Relaxed structures: Lu2Ni12P7

Biaxial strain was applied to Lu2Ni12P7 in the (0001) plane. Positive strain is tensile. Indices refer to the conventional cell of the ordered crystal (P-6). The atoms and the rest of the lattice relaxed, so that the only stress is the imposed one.

Lu2Ni12P7 (P-6), relaxed in PBEsol (VASP):
{"group": "P-6", "cell": {"a": 8.914, "c": 3.607}, "sites": [["Lu", "1a", 0, 0, 0], ["Lu", "1d", "1/3", "2/3", 0.5], ["Ni", "3j", 0.1022, 0.3943, 0], ["Ni", "3j", 0.3908, 0.21, 0], ["Ni", "3k", 0.0481, 0.7647, 0.5], ["Ni", "3k", 0.5445, 0.1168, 0.5], ["P", "1e", "2/3", "1/3", 0], ["P", "3j", 0.0746, 0.6258, 0], ["P", "3k", 0.2589, 0.0386, 0.5]]}

Lu2Ni12P7 (P-6), +1.5% biaxial strain in the (0001) plane, relaxed in PBEsol (VASP):
{"group": "P-6", "cell": {"a": 9.048, "c": 3.552}, "sites": [["Lu", "1a", 0, 0, 0], ["Lu", "1d", "1/3", "2/3", 0.5], ["Ni", "3j", 0.1023, 0.3958, 0], ["Ni", "3j", 0.393, 0.2112, 0], ["Ni", "3k", 0.0482, 0.7667, 0.5], ["Ni", "3k", 0.5412, 0.1105, 0.5], ["P", "1e", "2/3", "1/3", 0], ["P", "3j", 0.0743, 0.626, 0], ["P", "3k", 0.2585, 0.0389, 0.5]]}

Lu2Ni12P7 (P-6), +3% biaxial strain in the (0001) plane, relaxed in PBEsol (VASP):
{"group": "P-6", "cell": {"a": 9.182, "c": 3.49}, "sites": [["Lu", "1a", 0, 0, 0], ["Lu", "1d", "1/3", "2/3", 0.5], ["Ni", "3j", 0.1031, 0.3967, 0], ["Ni", "3j", 0.3956, 0.2127, 0], ["Ni", "3k", 0.0482, 0.7687, 0.5], ["Ni", "3k", 0.5368, 0.1022, 0.5], ["P", "1e", "2/3", "1/3", 0], ["P", "3j", 0.0739, 0.6255, 0], ["P", "3k", 0.258, 0.0392, 0.5]]}

Lu2Ni12P7 (P-6), +4.5% biaxial strain in the (0001) plane, relaxed in PBEsol (VASP):
{"group": "P-6", "cell": {"a": 9.316, "c": 3.431}, "sites": [["Lu", "1a", 0, 0, 0], ["Lu", "1d", "1/3", "2/3", 0.5], ["Ni", "3j", 0.1034, 0.3977, 0], ["Ni", "3j", 0.3977, 0.214, 0], ["Ni", "3k", 0.0483, 0.7703, 0.5], ["Ni", "3k", 0.5347, 0.098, 0.5], ["P", "1e", "2/3", "1/3", 0], ["P", "3j", 0.0736, 0.6252, 0], ["P", "3k", 0.2581, 0.0396, 0.5]]}

Lu2Ni12P7 (P-6), +4.5% biaxial strain in the (0001) plane, other dimensions held, relaxed in PBEsol (VASP):
{"group": "P-6", "cell": {"a": 9.316, "c": 3.607}, "sites": [["Lu", "1a", 0, 0, 0], ["Lu", "1d", "1/3", "2/3", 0.5], ["Ni", "3j", 0.1027, 0.3968, 0], ["Ni", "3j", 0.396, 0.2128, 0], ["Ni", "3k", 0.048, 0.7679, 0.5], ["Ni", "3k", 0.535, 0.0996, 0.5], ["P", "1e", "2/3", "1/3", 0], ["P", "3j", 0.0739, 0.6273, 0], ["P", "3k", 0.2599, 0.0391, 0.5]]}
